ZnAl2SnO6 (P-3m1)

The starting structure is that of InGaO3 (P6_3/mmc), with Ga replaced by Al and In replaced by equal parts of Zn and Sn in one ordered arrangement.

PBE+D3(BJ): plane-wave DFT (VASP), gave the structure
MACE-MPA-0+D3(BJ): machine-learned potential, relaxed for itself

Computing times, on virtual CPUs of a shared server
Method | k-points | One run
PBE+D3(BJ) (VASP) | 13×13×3 | 3.6 min on 2 CPUs
MACE-MPA-0+D3(BJ) | n/a | under 1 s on 1 CPU
One run is the wall time to compute the 10-atom cell from scratch, at fixed geometry with those k-points, plus any analysis of its bands, orbitals and charges, which differs between methods.

data_ZnAl2SnO6
_symmetry_space_group_name_H-M 'P-3m1'
_symmetry_Int_Tables_number 164
_cell_length_a 3.114
_cell_length_b 3.114
_cell_length_c 13.483
_cell_angle_alpha 90
_cell_angle_beta 90
_cell_angle_gamma 120
loop_
_atom_site_label
_atom_site_fract_x
_atom_site_fract_y
_atom_site_fract_z
O1 0.6667 0.3333 0.4211
O2 0.6667 0.3333 0.0833
O3 0 0 0.2486
Al1 0.6667 0.3333 0.2106
Zn1 0 0 0
Sn1 0 0 0.5

Al has 4 O at 1.72 to 1.87 Å; Zn has 6 O at 2.12 Å; Sn has 6 O at 2.09 Å.

At 0 K, MACE-MPA-0+D3(BJ) finds no imaginary vibration in a supercell of 40 atoms.

Method | Formation energy (eV/atom) | Volume per atom (Å³) | Bulk modulus (GPa)
PBE+D3(BJ) | −2.157 | 11.32 | n/a
MACE-MPA-0+D3(BJ) | −2.326 | 11.16 | 129

It has no band gap in PBE+D3(BJ).